Relaxed structures: Na2CdPb

Films of Na2CdPb with (110) faces were cut to different thicknesses. Each has the bulk's composition, and bare surfaces. The in-plane lattice was held at the bulk's, and all atoms relaxed.

The (110) surface of Na2CdPb (F-43m), 5.3 Å film, relaxed in PBE:
8
Lattice="7.5062 0 0 0 5.3077 0 0 0 15.6538" pbc="T T F"
Na 5.341 0 6.162
Na 0.289 2.654 6.3
Pb 3.588 2.654 6.765
Cd 2.042 0 6.858
Cd 5.795 2.654 8.796
Pb 7.341 0 8.889
Na 4.042 0 9.354
Na 1.588 2.654 9.492

The (110) surface of Na2CdPb (F-43m), 8.0 Å film, relaxed in PBE:
12
Lattice="7.5062 0 0 0 5.3077 0 0 0 18.3077" pbc="T T F"
Na 5.248 0 5.591
Na 0.039 2.654 6.469
Pb 3.76 2.654 6.51
Cd 2.067 0 6.765
Na 4.098 0 9.154
Pb 7.416 0 9.154
Na 1.961 2.654 9.154
Cd 5.582 2.654 9.154
Cd 2.067 0 11.543
Na 0.039 2.654 11.839
Pb 3.76 2.654 11.797
Na 5.248 0 12.717

The (110) surface of Na2CdPb (F-43m), 10.6 Å film, relaxed in PBE:
16
Lattice="7.5062 0 0 0 5.3077 0 0 0 20.9615" pbc="T T F"
Na 5.385 0 6.016
Na 0.145 2.654 6.424
Pb 3.697 2.654 6.551
Cd 2.063 0 6.695
Pb 7.39 0 8.955
Cd 5.603 2.654 9.092
Na 3.843 0 9.205
Na 1.899 2.654 9.204
Na 5.652 0 11.758
Na 0.09 2.654 11.757
Cd 1.85 0 11.869
Pb 3.637 2.654 12.006
Cd 5.816 2.654 14.267
Pb 7.45 0 14.411
Na 3.898 0 14.538
Na 1.631 2.654 14.945
